Computed properties of Cd4Ag (I4/m)

Cd4Ag was modelled from Au4Ag (I4/m) by replacing Au by Li, then replacing Li by Cd.

We optimised the atoms and lattice with plane-wave r2SCAN in VASP, keeping the symmetry. For comparison we relaxed it with PBEsol (Quantum ESPRESSO) and the machine-learned potential PET-MAD-S 1.6.

Computing times, on virtual CPUs of a shared Intel Xeon server
Method | k-points | One run
r2SCAN (VASP) | 10×10×10 | not given
r2SCAN (GPAW) | 10×10×10 | 3.8 min on 8 CPUs
PBEsol (Quantum ESPRESSO) | 10×10×10 | not given
rSCAN (GPAW) | 10×10×10 | 4.8 min on 6 CPUs
MS-PBEl (VASP) | 10×10×10 | not given
PET-MAD-S 1.6 | n/a | under 1 s on 1 CPU
One run is the wall time to compute the 5-atom cell from scratch, at fixed geometry with those k-points, plus any analysis of its bands, orbitals and charges, which differs between methods.

The density of states is a broadened average over interpolated bands, and can be 20% or more from the value at the Fermi level itself.

The crystal is tetragonal (I4/m). Its primitive cell in extended XYZ format, in Å:
5
Lattice="-3.462 3.462 2.1239 3.462 -3.462 2.1239 3.462 3.462 -2.1239" pbc="T T T"
Ag 0 0 0
Cd 2.766 1.412 0
Cd 0.696 2.05 2.124
Cd 1.412 4.158 0
Cd 2.05 -0.696 2.124

Property | Method and value
Formation energy (eV/atom) | r2SCAN gives 0.005, PBEsol gives −0.010, PET-MAD-S 1.6 gives −0.028
Volume per atom (Å³) | r2SCAN gives 20.36, PBEsol gives 19.39, PET-MAD-S 1.6 gives 20.13
Bulk modulus (GPa) | PET-MAD-S 1.6 gives 64
Density of states within 0.4 eV of E_F (states/eV per atom) | r2SCAN gives 0.33, PBEsol gives 0.32

It has no band gap in r2SCAN.

At 0 K, PET-MAD-S 1.6 finds no imaginary vibration in a supercell of 40 atoms.